Pt2Bi2Te5 (P-3m1)

Pt2Bi2Te5 was modelled from Pb2Bi2Te5 (P-3m1) by replacing Pb by Pt.

The geometry is from rev-vdW-DF2 (VASP, 450 eV cutoff) under symmetry constraints.

Computing times, on virtual CPUs of a shared server
Method | k-points | One run
rev-vdW-DF2 (VASP) | 8×8×2 | not given
MS2 (GPAW) | 8×8×2 | 4.4 min on 4 CPUs
HSE06 (VASP) | 4×4×1 | not given
One run is the wall time to compute the 9-atom cell from scratch, at fixed geometry with those k-points, plus any analysis of its bands, orbitals and charges, which differs between methods.

An atom moved by 1.1 Å as the cell relaxed, so its bonds may not be those that it was built with. A machine-learned potential finds that this structure, once disturbed, distorts and gains at least 9 meV per atom. The density of states is a broadened average over interpolated bands, and can be 20% or more from the value at the Fermi level itself.

The crystal is trigonal (P-3m1). Its primitive cell in fractional coordinates:
a, b, c = 4.072, 4.072, 17.257 Å; α, β, γ = 90°, 90°, 120°
Te 0.6667 0.3333 0.5722
Te 0.6667 0.3333 0.2661
Te 0.3333 0.6667 0.7339
Te 0 0 0
Te 0.3333 0.6667 0.4278
Pt 0 0 0.3501
Pt 0 0 0.6499
Bi 0.3333 0.6667 0.124
Bi 0.6667 0.3333 0.876

Property | rev-vdW-DF2
Formation energy (eV/atom) | −0.211
Volume per atom (Å³) | 27.54
Density of states at E_F (states/eV per atom) | 0.52

It has no band gap in rev-vdW-DF2.

At 0 K, local-orbital LDA in the program SIESTA finds no imaginary vibration at the zone centre.